Relaxed structures: LiLaBi2

A uniaxial stress strained LiLaBi2 along [110]. Positive strain is tensile. Indices refer to the conventional cell of the ordered crystal (P4/nmm). The atoms and the rest of the lattice relaxed, so that the only stress is the imposed one.

LiLaBi2 (P4/nmm), relaxed in r2SCAN (VASP):
{"group": "P4/nmm", "origin": 2, "cell": {"a": 4.508, "c": 11.301}, "sites": [["Bi", "2b", 0.25, 0.75, 0.5], ["Bi", "2c", 0.25, 0.25, 0.8413], ["La", "2c", 0.25, 0.25, 0.2595], ["Li", "2a", 0.25, 0.75, 0]]}

LiLaBi2 (P4/nmm), relaxed in PBEsol (GPAW):
{"group": "P4/nmm", "origin": 2, "cell": {"a": 4.519, "c": 10.705}, "sites": [["Bi", "2b", 0.25, 0.75, 0.5], ["Bi", "2c", 0.25, 0.25, 0.8378], ["La", "2c", 0.25, 0.25, 0.2557], ["Li", "2a", 0.25, 0.75, 0]]}

LiLaBi2 (P4/nmm), relaxed in PBE (VASP):
{"group": "P4/nmm", "origin": 2, "cell": {"a": 4.58, "c": 10.938}, "sites": [["Bi", "2b", 0.25, 0.75, 0.5], ["Bi", "2c", 0.25, 0.25, 0.8398], ["La", "2c", 0.25, 0.25, 0.2554], ["Li", "2a", 0.25, 0.75, 0]]}

LiLaBi2 (P4/nmm), -1.5% uniaxial strain along [110], relaxed in r2SCAN (VASP):
{"group": "Cmme", "cell": {"a": 6.28, "b": 6.367, "c": 11.425}, "sites": [["Bi", "4b", 0.25, 0, 0.5], ["Bi", "4g", 0, 0.25, 0.841], ["La", "4g", 0, 0.25, 0.2612], ["Li", "4a", 0.25, 0, 0]]}

LiLaBi2 (P4/nmm), -1.5% uniaxial strain along [110], relaxed in PBEsol (GPAW):
{"group": "Cmme", "cell": {"a": 6.295, "b": 6.372, "c": 10.907}, "sites": [["Bi", "4b", 0.25, 0, 0.5], ["Bi", "4g", 0, 0.25, 0.8374], ["La", "4g", 0, 0.25, 0.2578], ["Li", "4a", 0.25, 0, 0]]}

LiLaBi2 (P4/nmm), -1.5% uniaxial strain along [110], relaxed in PBE (VASP):
{"group": "Cmme", "cell": {"a": 6.374, "b": 6.455, "c": 11.158}, "sites": [["Bi", "4b", 0.25, 0, 0.5], ["Bi", "4g", 0, 0.25, 0.8392], ["La", "4g", 0, 0.25, 0.2576], ["Li", "4a", 0.25, 0, 0]]}

LiLaBi2 (P4/nmm), -0.75% uniaxial strain along [110], relaxed in r2SCAN (VASP):
{"group": "Cmme", "cell": {"a": 6.327, "b": 6.37, "c": 11.365}, "sites": [["Bi", "4b", 0.25, 0, 0.5], ["Bi", "4g", 0, 0.25, 0.8411], ["La", "4g", 0, 0.25, 0.2603], ["Li", "4a", 0.25, 0, 0]]}

LiLaBi2 (P4/nmm), -0.75% uniaxial strain along [110], relaxed in PBEsol (GPAW):
{"group": "Cmme", "cell": {"a": 6.343, "b": 6.383, "c": 10.807}, "sites": [["Bi", "4b", 0.25, 0, 0.5], ["Bi", "4g", 0, 0.25, 0.8376], ["La", "4g", 0, 0.25, 0.2567], ["Li", "4a", 0.25, 0, 0]]}

LiLaBi2 (P4/nmm), -0.75% uniaxial strain along [110], relaxed in PBE (VASP):
{"group": "Cmme", "cell": {"a": 6.423, "b": 6.464, "c": 11.064}, "sites": [["Bi", "4b", 0.25, 0, 0.5], ["Bi", "4g", 0, 0.25, 0.8394], ["La", "4g", 0, 0.25, 0.2565], ["Li", "4a", 0.25, 0, 0]]}

LiLaBi2 (P4/nmm), +0.75% uniaxial strain along [110], relaxed in r2SCAN (VASP):
{"group": "Cmme", "cell": {"a": 6.38, "b": 6.423, "c": 11.228}, "sites": [["Bi", "4b", 0.25, 0, 0.5], ["Bi", "4g", 0, 0.25, 0.1585], ["La", "4g", 0, 0.25, 0.7415], ["Li", "4a", 0.25, 0, 0]]}

LiLaBi2 (P4/nmm), +0.75% uniaxial strain along [110], relaxed in PBEsol (GPAW):
{"group": "Cmme", "cell": {"a": 6.391, "b": 6.439, "c": 10.622}, "sites": [["Bi", "4b", 0.25, 0, 0.5], ["Bi", "4g", 0, 0.25, 0.162], ["La", "4g", 0, 0.25, 0.745], ["Li", "4a", 0.25, 0, 0]]}

LiLaBi2 (P4/nmm), +0.75% uniaxial strain along [110], relaxed in PBE (VASP):
{"group": "Cmme", "cell": {"a": 6.477, "b": 6.52, "c": 10.866}, "sites": [["Bi", "4b", 0.25, 0, 0.5], ["Bi", "4g", 0, 0.25, 0.16], ["La", "4g", 0, 0.25, 0.7452], ["Li", "4a", 0.25, 0, 0]]}

LiLaBi2 (P4/nmm), +1.5% uniaxial strain along [110], relaxed in r2SCAN (VASP):
{"group": "Cmme", "cell": {"a": 6.387, "b": 6.471, "c": 11.145}, "sites": [["Bi", "4b", 0.25, 0, 0.5], ["Bi", "4g", 0, 0.25, 0.158], ["La", "4g", 0, 0.25, 0.7424], ["Li", "4a", 0.25, 0, 0]]}

LiLaBi2 (P4/nmm), +1.5% uniaxial strain along [110], relaxed in PBEsol (GPAW):
{"group": "Cmme", "cell": {"a": 6.392, "b": 6.487, "c": 10.556}, "sites": [["Bi", "4b", 0.25, 0, 0.5], ["Bi", "4g", 0, 0.25, 0.1618], ["La", "4g", 0, 0.25, 0.7457], ["Li", "4a", 0.25, 0, 0]]}

LiLaBi2 (P4/nmm), +1.5% uniaxial strain along [110], relaxed in PBE (VASP):
{"group": "Cmme", "cell": {"a": 6.479, "b": 6.568, "c": 10.791}, "sites": [["Bi", "4b", 0.25, 0, 0.5], ["Bi", "4g", 0, 0.25, 0.1598], ["La", "4g", 0, 0.25, 0.7459], ["Li", "4a", 0.25, 0, 0]]}

LiLaBi2 (P4/nmm), +1.5% uniaxial strain along [110], other dimensions held, relaxed in r2SCAN (VASP):
{"group": "Cmme", "cell": {"a": 6.375, "b": 6.471, "c": 11.299}, "sites": [["Bi", "4b", 0.25, 0, 0.5], ["Bi", "4g", 0, 0.25, 0.1589], ["La", "4g", 0, 0.25, 0.7406], ["Li", "4a", 0.25, 0, 0]]}

LiLaBi2 (P4/nmm), +1.5% uniaxial strain along [110], other dimensions held, relaxed in PBEsol (GPAW):
{"group": "Cmme", "cell": {"a": 6.391, "b": 6.487, "c": 10.704}, "sites": [["Bi", "4b", 0.25, 0, 0.5], ["Bi", "4g", 0, 0.25, 0.1624], ["La", "4g", 0, 0.25, 0.7442], ["Li", "4a", 0.25, 0, 0]]}

LiLaBi2 (P4/nmm), +1.5% uniaxial strain along [110], other dimensions held, relaxed in PBE (VASP):
{"group": "Cmme", "cell": {"a": 6.471, "b": 6.568, "c": 10.964}, "sites": [["Bi", "4b", 0.25, 0, 0.5], ["Bi", "4g", 0, 0.25, 0.1604], ["La", "4g", 0, 0.25, 0.7443], ["Li", "4a", 0.25, 0, 0]]}
